Relaxed structures: Mg2SnGeO6

One point defect at a time was put into Mg2SnGeO6: O vacancy (site 2 of 2); Ge vacancy; Ge interstitial. The perfect cell has 40 atoms. Its lattice was held, and the atoms relaxed.

A neutral O vacancy (site 2 of 2) in Mg2SnGeO6 (R3), 40-atom cell, relaxed in PBE:
39
Lattice="4.6785 -5.1807 2.9911 -4.6785 0 5.9821 -4.6785 -5.1807 -2.9911" pbc="T T T"
O -3.433 -5.864 -1.482
Sn -2.032 -5.166 0.008
Mg -4.968 -5.121 -0.01
O -3.46 -3.585 0.101
O -1.208 -7.032 0.178
O -1.285 -1.849 0.26
O -3.411 -6.094 1.363
O -1.22 -9.265 1.498
Ge -2.529 -7.768 1.491
Mg 0.364 -7.766 1.481
O 1.22 -5.866 1.487
O -1.161 -4.121 1.51
Mg 0.316 -2.572 1.529
Ge -2.658 -2.614 1.603
O -5.865 -4.44 1.699
O -1.209 -7.027 2.794
O -1.089 -1.746 2.851
O -3.467 -8.449 3.01
O -5.935 -6.722 2.998
Mg -4.398 -5.344 2.984
Ge -7.233 -5.191 2.992
Mg -0.345 -5.196 2.993
Sn 2.577 -5.183 3.005
O 1.226 -3.538 3.132
O 1.153 -6.057 4.302
O -5.86 -4.415 4.263
Sn -2.078 -2.56 4.407
Mg -5.042 -7.807 4.491
Sn -2.067 -7.779 4.487
O -3.465 -6.161 4.623
O -1.272 -4.444 4.649
Mg -5.129 -2.548 4.603
O -3.495 -0.968 4.613
O -3.505 -3.512 5.726
O -3.462 -8.721 5.804
O -1.201 -6.711 5.999
Ge -2.565 -5.159 5.964
Mg 0.339 -5.168 5.966
O -1.251 -4.425 7.262

A neutral Ge vacancy in Mg2SnGeO6 (R3), 40-atom cell, spin-polarized, relaxed in PBE:
{"group": "R3", "cell": {"a": 10.361, "c": 14.036}, "sites": [["Ge", "9b", 0.1645, 0.3334, 0.4856], ["Mg", "3a", 0, 0, 0.344], ["Mg", "3a", 0, 0, 0.6393], ["Mg", "9b", 0.0072, 0.5006, 0.6391], ["Mg", "9b", 0.0077, 0.5052, 0.3569], ["O", "9b", 0.0005, 0.8407, 0.2611], ["O", "9b", 0.0011, 0.6797, 0.4229], ["O", "9b", 0.0012, 0.3555, 0.2437], ["O", "9b", 0.0217, 0.2021, 0.0792], ["O", "9b", 0.0226, 0.8365, 0.5771], ["O", "9b", 0.1496, 0.4802, 0.0861], ["O", "9b", 0.1638, 0.0182, 0.752], ["O", "9b", 0.1694, 0.691, 0.5809], ["Sn", "3a", 0, 0, 0.8509], ["Sn", "9b", 0.0074, 0.5073, 0.8535]]}

A neutral Ge interstitial in Mg2SnGeO6 (R3), 40-atom cell, relaxed in PBE:
{"group": "R3", "cell": {"a": 10.361, "c": 14.036}, "sites": [["Ge", "3a", 0, 0, 0.0391], ["Ge", "3a", 0, 0, 0.1996], ["Ge", "9b", 0.1633, 0.8279, 0.4811], ["Mg", "3a", 0, 0, 0.3898], ["Mg", "3a", 0, 0, 0.6432], ["Mg", "9b", 0.0141, 0.5071, 0.3522], ["Mg", "9b", 0.1651, 0.3367, 0.9724], ["O", "9b", 0.0045, 0.1847, 0.4186], ["O", "9b", 0.0145, 0.8543, 0.262], ["O", "9b", 0.0182, 0.1971, 0.0724], ["O", "9b", 0.0191, 0.839, 0.5749], ["O", "9b", 0.0194, 0.6755, 0.0839], ["O", "9b", 0.0245, 0.3365, 0.5734], ["O", "9b", 0.1489, 0.6831, 0.5704], ["O", "9b", 0.1631, 0.0213, 0.7494], ["Sn", "3a", 0, 0, 0.8534], ["Sn", "9b", 0.1655, 0.3377, 0.1807]]}
